Relaxed structures: CdS

In CdS, a fraction x of the S atoms was replaced by Te. Every composition used one cell of 12 atoms with 6 of these sites, and the atoms and the lattice relaxed.

Cd3TeS2 (Cmc21), relaxed in PBEsol (VASP):
{"group": "Cmc2_1", "cell": {"a": 12.84, "b": 7.394, "c": 6.976}, "sites": [["Cd", "4a", 0, 0.3055, 0.9739], ["Cd", "8b", 0.1791, 0.1555, 0.5138], ["S", "8b", 0.1711, 0.1619, 0.8772], ["Te", "4a", 0, 0.3269, 0.3751]]}

Cd2TeS (Cm), relaxed in PBEsol (VASP):
{"group": "Cm", "cell": {"a": 7.546, "b": 13.031, "c": 7.113, "beta": 90.01}, "sites": [["Cd", "2a", 0.0269, 0, 0.9826], ["Cd", "2a", 0.3563, 0, 0.5173], ["Cd", "4b", 0.3191, 0.3207, 0.4795], ["Cd", "4b", 0.4892, 0.1546, 0.023], ["S", "2a", 0.344, 0, 0.8752], ["S", "4b", 0.4953, 0.1624, 0.379], ["Te", "2a", 0.0065, 0, 0.3762], ["Te", "4b", 0.3296, 0.3295, 0.8739]]}
